Relaxed structures: In4N2PAs

In In4N2PAs, every In atom was replaced by Al or Ga. Each began in the structure of In4N2PAs, and the atoms and the lattice relaxed within its symmetry.

In4N2PAs (I-42m), relaxed in optB88-vdW (VASP):
{"group": "I-42m", "cell": {"a": 5.549, "c": 11.101}, "sites": [["As", "2a", 0, 0, 0], ["In", "8i", 0.2447, 0.2447, 0.6477], ["N", "4d", 0, 0.5, 0.25], ["P", "2b", 0, 0, 0.5]]}

In4N2PAs (I-42m), relaxed in HISS (our DFT code):
{"group": "I-42m", "cell": {"a": 5.454, "c": 10.861}, "sites": [["As", "2a", 0, 0, 0], ["In", "8i", 0.2452, 0.2452, 0.6479], ["N", "4d", 0, 0.5, 0.25], ["P", "2b", 0, 0, 0.5]]}

In4N2PAs (I-42m), relaxed in HSE06 (our DFT code):
{"group": "I-42m", "cell": {"a": 5.494, "c": 10.941}, "sites": [["As", "2a", 0, 0, 0], ["In", "8i", 0.245, 0.245, 0.648], ["N", "4d", 0, 0.5, 0.25], ["P", "2b", 0, 0, 0.5]]}

Al4N2PAs (I-42m), relaxed in HISS (our DFT code):
{"group": "I-42m", "cell": {"a": 4.954, "c": 9.778}, "sites": [["Al", "8i", 0.245, 0.245, 0.654], ["As", "2a", 0, 0, 0], ["N", "4d", 0, 0.5, 0.25], ["P", "2b", 0, 0, 0.5]]}

Al4N2PAs (I-42m), relaxed in HSE06 (our DFT code):
{"group": "I-42m", "cell": {"a": 4.973, "c": 9.812}, "sites": [["Al", "8i", 0.2448, 0.2448, 0.6545], ["As", "2a", 0, 0, 0], ["N", "4d", 0, 0.5, 0.25], ["P", "2b", 0, 0, 0.5]]}

Ga4N2PAs (I-42m), relaxed in optB88-vdW (VASP):
{"group": "I-42m", "cell": {"a": 5.093, "c": 10.148}, "sites": [["As", "2a", 0, 0, 0], ["Ga", "8i", 0.2444, 0.2444, 0.6482], ["N", "4d", 0, 0.5, 0.25], ["P", "2b", 0, 0, 0.5]]}

Ga4N2PAs (I-42m), relaxed in HISS (our DFT code):
{"group": "I-42m", "cell": {"a": 5.006, "c": 9.973}, "sites": [["As", "2a", 0, 0, 0], ["Ga", "8i", 0.245, 0.245, 0.6488], ["N", "4d", 0, 0.5, 0.25], ["P", "2b", 0, 0, 0.5]]}

Ga4N2PAs (I-42m), relaxed in HSE06 (our DFT code):
{"group": "I-42m", "cell": {"a": 5.045, "c": 10.038}, "sites": [["As", "2a", 0, 0, 0], ["Ga", "8i", 0.2448, 0.2448, 0.6489], ["N", "4d", 0, 0.5, 0.25], ["P", "2b", 0, 0, 0.5]]}
